Relaxed structures: Ga7P2Sb5

In Ga7P2Sb5, every Ga atom was replaced by Al or In. Each began in the structure of Ga7P2Sb5, and the atoms and the lattice relaxed within its symmetry.

Ga7P2Sb5 (R3m), relaxed in PBEsol:
{"group": "R3m", "cell": {"a": 4.192, "c": 71.902}, "sites": [["Ga", "3a", 0, 0, 0.0012], ["Ga", "3a", 0, 0, 0.143], ["Ga", "3a", 0, 0, 0.2846], ["Ga", "3a", 0, 0, 0.4264], ["Ga", "3a", 0, 0, 0.5761], ["Ga", "3a", 0, 0, 0.7097], ["Ga", "3a", 0, 0, 0.8596], ["P", "3a", 0, 0, 0.034], ["P", "3a", 0, 0, 0.6088], ["Sb", "3a", 0, 0, 0.1796], ["Sb", "3a", 0, 0, 0.3214], ["Sb", "3a", 0, 0, 0.4631], ["Sb", "3a", 0, 0, 0.7466], ["Sb", "3a", 0, 0, 0.8961]]}

Al7P2Sb5 (R3m), relaxed in PBEsol:
{"group": "R3m", "cell": {"a": 4.213, "c": 72.446}, "sites": [["Al", "3a", 0, 0, 0.0013], ["Al", "3a", 0, 0, 0.1429], ["Al", "3a", 0, 0, 0.2846], ["Al", "3a", 0, 0, 0.4263], ["Al", "3a", 0, 0, 0.5763], ["Al", "3a", 0, 0, 0.7096], ["Al", "3a", 0, 0, 0.8596], ["P", "3a", 0, 0, 0.0341], ["P", "3a", 0, 0, 0.6091], ["Sb", "3a", 0, 0, 0.1796], ["Sb", "3a", 0, 0, 0.3212], ["Sb", "3a", 0, 0, 0.4629], ["Sb", "3a", 0, 0, 0.7463], ["Sb", "3a", 0, 0, 0.8962]]}

In7P2Sb5 (R3m), relaxed in PBEsol:
{"group": "R3m", "cell": {"a": 4.482, "c": 76.967}, "sites": [["In", "3a", 0, 0, 0.1405], ["In", "3a", 0, 0, 0.2903], ["In", "3a", 0, 0, 0.424], ["In", "3a", 0, 0, 0.5736], ["In", "3a", 0, 0, 0.7154], ["In", "3a", 0, 0, 0.857], ["In", "3a", 0, 0, 0.9988], ["P", "3a", 0, 0, 0.3909], ["P", "3a", 0, 0, 0.9656], ["Sb", "3a", 0, 0, 0.1041], ["Sb", "3a", 0, 0, 0.2535], ["Sb", "3a", 0, 0, 0.537], ["Sb", "3a", 0, 0, 0.6787], ["Sb", "3a", 0, 0, 0.8205]]}

Al7P2Sb5 (R3m), held on the lattice of Ga7P2Sb5, relaxed in r2SCAN:
{"group": "R3m", "cell": {"a": 4.207, "c": 72.141}, "sites": [["Al", "3a", 0, 0, 0.1405], ["Al", "3a", 0, 0, 0.2903], ["Al", "3a", 0, 0, 0.4238], ["Al", "3a", 0, 0, 0.5737], ["Al", "3a", 0, 0, 0.7154], ["Al", "3a", 0, 0, 0.8571], ["Al", "3a", 0, 0, 0.9987], ["P", "3a", 0, 0, 0.391], ["P", "3a", 0, 0, 0.9659], ["Sb", "3a", 0, 0, 0.1039], ["Sb", "3a", 0, 0, 0.2536], ["Sb", "3a", 0, 0, 0.537], ["Sb", "3a", 0, 0, 0.6787], ["Sb", "3a", 0, 0, 0.8204]]}

Al7P2Sb5 (R3m), held on the lattice of Ga7P2Sb5, relaxed in PBEsol:
{"group": "R3m", "cell": {"a": 4.192, "c": 71.901}, "sites": [["Al", "3a", 0, 0, 0.0013], ["Al", "3a", 0, 0, 0.1429], ["Al", "3a", 0, 0, 0.2845], ["Al", "3a", 0, 0, 0.4262], ["Al", "3a", 0, 0, 0.5763], ["Al", "3a", 0, 0, 0.7095], ["Al", "3a", 0, 0, 0.8596], ["P", "3a", 0, 0, 0.0342], ["P", "3a", 0, 0, 0.6092], ["Sb", "3a", 0, 0, 0.1796], ["Sb", "3a", 0, 0, 0.3212], ["Sb", "3a", 0, 0, 0.4629], ["Sb", "3a", 0, 0, 0.7463], ["Sb", "3a", 0, 0, 0.8962]]}
